Relaxed structures: YbCo2Ga2

Biaxial strain was applied to YbCo2Ga2 in the (001) plane. Positive strain is tensile. The atoms and the rest of the lattice relaxed, so that the only stress is the imposed one.

YbCo2Ga2 (I4/mmm), relaxed in r2SCAN (our DFT code) (doubtful):
{"group": "I4/mmm", "cell": {"a": 4.018, "c": 9.826}, "sites": [["Co", "4d", 0, 0.5, 0.25], ["Ga", "4e", 0, 0, 0.3675], ["Yb", "2a", 0, 0, 0]]}

YbCo2Ga2 (I4/mmm), relaxed in PBEsol (our DFT code):
{"group": "I4/mmm", "cell": {"a": 3.962, "c": 9.891}, "sites": [["Co", "4d", 0, 0.5, 0.25], ["Ga", "4e", 0, 0, 0.3709], ["Yb", "2a", 0, 0, 0]]}

YbCo2Ga2 (I4/mmm), relaxed in LDA (VASP):
{"group": "I4/mmm", "cell": {"a": 3.97, "c": 9.505}, "sites": [["Co", "4d", 0, 0.5, 0.25], ["Ga", "4e", 0, 0, 0.3685], ["Yb", "2a", 0, 0, 0]]}

YbCo2Ga2 (I4/mmm), relaxed in mBEEF (VASP):
{"group": "I4/mmm", "cell": {"a": 4.05, "c": 9.527}, "sites": [["Co", "4d", 0, 0.5, 0.25], ["Ga", "4e", 0, 0, 0.3631], ["Yb", "2a", 0, 0, 0]]}

YbCo2Ga2 (I4/mmm), relaxed in r2SCAN+rVV10 (our DFT code):
{"group": "I4/mmm", "cell": {"a": 3.996, "c": 9.795}, "sites": [["Co", "4d", 0, 0.5, 0.25], ["Ga", "4e", 0, 0, 0.3686], ["Yb", "2a", 0, 0, 0]]}

YbCo2Ga2 (I4/mmm), -1% biaxial strain in the (001) plane, relaxed in r2SCAN (our DFT code) (doubtful):
{"group": "I4/mmm", "cell": {"a": 3.978, "c": 9.946}, "sites": [["Co", "4d", 0, 0.5, 0.25], ["Ga", "4e", 0, 0, 0.3692], ["Yb", "2a", 0, 0, 0]]}

YbCo2Ga2 (I4/mmm), -1% biaxial strain in the (001) plane, relaxed in PBEsol (our DFT code):
{"group": "I4/mmm", "cell": {"a": 3.923, "c": 10.018}, "sites": [["Co", "4d", 0, 0.5, 0.25], ["Ga", "4e", 0, 0, 0.3726], ["Yb", "2a", 0, 0, 0]]}

YbCo2Ga2 (I4/mmm), -1% biaxial strain in the (001) plane, relaxed in LDA (VASP):
{"group": "I4/mmm", "cell": {"a": 3.93, "c": 9.663}, "sites": [["Co", "4d", 0, 0.5, 0.25], ["Ga", "4e", 0, 0, 0.3704], ["Yb", "2a", 0, 0, 0]]}

YbCo2Ga2 (I4/mmm), -1% biaxial strain in the (001) plane, relaxed in mBEEF (VASP):
{"group": "I4/mmm", "cell": {"a": 4.009, "c": 9.653}, "sites": [["Co", "4d", 0, 0.5, 0.25], ["Ga", "4e", 0, 0, 0.3636], ["Yb", "2a", 0, 0, 0]]}

YbCo2Ga2 (I4/mmm), -2% biaxial strain in the (001) plane, relaxed in r2SCAN (our DFT code) (doubtful):
{"group": "I4/mmm", "cell": {"a": 3.938, "c": 10.075}, "sites": [["Co", "4d", 0, 0.5, 0.25], ["Ga", "4e", 0, 0, 0.3709], ["Yb", "2a", 0, 0, 0]]}

YbCo2Ga2 (I4/mmm), -2% biaxial strain in the (001) plane, relaxed in PBEsol (our DFT code):
{"group": "I4/mmm", "cell": {"a": 3.883, "c": 10.151}, "sites": [["Co", "4d", 0, 0.5, 0.25], ["Ga", "4e", 0, 0, 0.3741], ["Yb", "2a", 0, 0, 0]]}

YbCo2Ga2 (I4/mmm), -2% biaxial strain in the (001) plane, relaxed in LDA (VASP):
{"group": "I4/mmm", "cell": {"a": 3.89, "c": 9.816}, "sites": [["Co", "4d", 0, 0.5, 0.25], ["Ga", "4e", 0, 0, 0.3722], ["Yb", "2a", 0, 0, 0]]}

YbCo2Ga2 (I4/mmm), -2% biaxial strain in the (001) plane, relaxed in mBEEF (VASP):
{"group": "I4/mmm", "cell": {"a": 3.968, "c": 9.855}, "sites": [["Co", "4d", 0, 0.5, 0.25], ["Ga", "4e", 0, 0, 0.3653], ["Yb", "2a", 0, 0, 0]]}

YbCo2Ga2 (I4/mmm), -3% biaxial strain in the (001) plane, relaxed in r2SCAN (our DFT code) (doubtful):
{"group": "I4/mmm", "cell": {"a": 3.897, "c": 10.205}, "sites": [["Co", "4d", 0, 0.5, 0.25], ["Ga", "4e", 0, 0, 0.3724], ["Yb", "2a", 0, 0, 0]]}

YbCo2Ga2 (I4/mmm), -3% biaxial strain in the (001) plane, relaxed in PBEsol (our DFT code):
{"group": "I4/mmm", "cell": {"a": 3.844, "c": 10.287}, "sites": [["Co", "4d", 0, 0.5, 0.25], ["Ga", "4e", 0, 0, 0.3756], ["Yb", "2a", 0, 0, 0]]}

YbCo2Ga2 (I4/mmm), -3% biaxial strain in the (001) plane, relaxed in LDA (VASP):
{"group": "I4/mmm", "cell": {"a": 3.85, "c": 9.961}, "sites": [["Co", "4d", 0, 0.5, 0.25], ["Ga", "4e", 0, 0, 0.374], ["Yb", "2a", 0, 0, 0]]}

YbCo2Ga2 (I4/mmm), -3% biaxial strain in the (001) plane, relaxed in mBEEF (VASP):
{"group": "I4/mmm", "cell": {"a": 3.928, "c": 9.937}, "sites": [["Co", "4d", 0, 0.5, 0.25], ["Ga", "4e", 0, 0, 0.371], ["Yb", "2a", 0, 0, 0]]}

YbCo2Ga2 (I4/mmm), -3% biaxial strain in the (001) plane, relaxed in r2SCAN+rVV10 (our DFT code):
{"group": "I4/mmm", "cell": {"a": 3.876, "c": 10.179}, "sites": [["Co", "4d", 0, 0.5, 0.25], ["Ga", "4e", 0, 0, 0.3733], ["Yb", "2a", 0, 0, 0]]}

YbCo2Ga2 (I4/mmm), -3% biaxial strain in the (001) plane, other dimensions held, relaxed in r2SCAN (our DFT code) (doubtful):
{"group": "I4/mmm", "cell": {"a": 3.897, "c": 9.825}, "sites": [["Co", "4d", 0, 0.5, 0.25], ["Ga", "4e", 0, 0, 0.3724], ["Yb", "2a", 0, 0, 0]]}

YbCo2Ga2 (I4/mmm), -3% biaxial strain in the (001) plane, other dimensions held, relaxed in PBEsol (our DFT code):
{"group": "I4/mmm", "cell": {"a": 3.844, "c": 9.891}, "sites": [["Co", "4d", 0, 0.5, 0.25], ["Ga", "4e", 0, 0, 0.3754], ["Yb", "2a", 0, 0, 0]]}

YbCo2Ga2 (I4/mmm), -3% biaxial strain in the (001) plane, other dimensions held, relaxed in LDA (VASP):
{"group": "I4/mmm", "cell": {"a": 3.85, "c": 9.506}, "sites": [["Co", "4d", 0, 0.5, 0.25], ["Ga", "4e", 0, 0, 0.3734], ["Yb", "2a", 0, 0, 0]]}

YbCo2Ga2 (I4/mmm), -3% biaxial strain in the (001) plane, other dimensions held, relaxed in mBEEF (VASP):
{"group": "I4/mmm", "cell": {"a": 3.928, "c": 9.528}, "sites": [["Co", "4d", 0, 0.5, 0.25], ["Ga", "4e", 0, 0, 0.3692], ["Yb", "2a", 0, 0, 0]]}
